Relaxed structures: GaAlSb2

Superlattices of GaAlSb2 and GaAlAs2 were built with (11-20) interfaces. Each has n planes of Sb and then n of As, and n was varied. Indices refer to the conventional cell of the ordered crystal (R3m). On the cubic axes of the simpler crystal in which Al and Ga aren't told apart, (11-20) is of the type {110}. Each stands free: its atoms and lattice relaxed, so the two kinds of layer share one in-plane lattice. The two pure crystals are given unstrained, in the same structure.

GaAlSbAs (Pm), 1 + 1 superlattice, relaxed in PBE (GPAW):
{"group": "Pm", "cell": {"a": 7.329, "b": 4.232, "c": 7.331, "beta": 109.51}, "sites": [["Al", "1a", 0.4902, 0, 0.5094], ["Al", "1b", 0.5111, 0.5, 0.9909], ["As", "1a", 0.1251, 0, 0.3753], ["As", "1a", 0.6245, 0, 0.8745], ["Ga", "1a", 0.9929, 0, 0.0079], ["Ga", "1b", 0.0063, 0.5, 0.4921], ["Sb", "1b", 0.1269, 0.5, 0.8755], ["Sb", "1b", 0.6228, 0.5, 0.3743]]}

GaAlSbAs (Pm), 3 + 3 superlattice, relaxed in PBE (GPAW):
{"group": "Pm", "cell": {"a": 7.306, "b": 12.752, "c": 7.311, "beta": 109.31}, "sites": [["Al", "1a", 0.5092, 0, 0.492], ["Al", "1b", 0.4931, 0.5, 0.0074], ["Al", "2c", 0.4918, 0.3476, 0.5083], ["Al", "2c", 0.5101, 0.1818, 0.9913], ["As", "1b", 0.1248, 0.5, 0.8767], ["As", "1b", 0.6216, 0.5, 0.3756], ["As", "2c", 0.1251, 0.3443, 0.3759], ["As", "2c", 0.623, 0.3455, 0.875], ["Ga", "1a", 0.0073, 0, 0.9926], ["Ga", "1b", 0.993, 0.5, 0.5065], ["Ga", "2c", 0.0076, 0.1801, 0.4919], ["Ga", "2c", 0.9932, 0.3459, 0.007], ["Sb", "1a", 0.1257, 0, 0.3752], ["Sb", "1a", 0.6239, 0, 0.8753], ["Sb", "2c", 0.1261, 0.1768, 0.875], ["Sb", "2c", 0.6238, 0.1783, 0.3749]]}
